Relaxed structures: Ce2O3

Films of Ce2O3 with (0001) faces were cut to different thicknesses. Each has the bulk's composition, and bare surfaces. The in-plane lattice was held at the bulk's, and all atoms relaxed.

The (0001) surface of Ce2O3 (P-3m1), 5.9 Å film, spin-polarized, relaxed in PBEsol (VASP):
5
Lattice="3.7887 0 0 -1.8944 3.2811 0 0 0 17.2492" pbc="T T F"
O 1.894 1.094 6.512
Ce 0 2.187 7.195
O 0 0 8.625
Ce 1.894 1.094 10.054
O 0 2.187 10.737

The (0001) surface of Ce2O3 (P-3m1), 11.9 Å film, spin-polarized, relaxed in PBEsol (VASP):
10
Lattice="3.7887 0 0 -1.8944 3.2811 0 0 0 23.1826" pbc="T T F"
O 1.894 1.094 6.504
Ce 0 2.187 7.188
O 0 0 8.621
Ce 1.894 1.094 10.067
O 0 2.187 10.747
O 1.894 1.094 12.435
Ce 0 2.187 13.116
O 0 0 14.561
Ce 1.894 1.094 15.995
O 0 2.187 16.679

The (0001) surface of Ce2O3 (P-3m1), 17.8 Å film, spin-polarized, relaxed in PBEsol (VASP):
15
Lattice="3.7887 0 0 -1.8944 3.2811 0 0 0 29.1159" pbc="T T F"
O 1.894 1.094 6.5
Ce 0 2.187 7.183
O 0 0 8.616
Ce 1.894 1.094 10.061
O 0 2.187 10.742
O 1.894 1.094 12.429
Ce 0 2.187 13.108
O 0 0 14.558
Ce 1.894 1.094 16.008
O 0 2.187 16.687
O 1.894 1.094 18.374
Ce 0 2.187 19.055
O 0 0 20.499
Ce 1.894 1.094 21.933
O 0 2.187 22.616
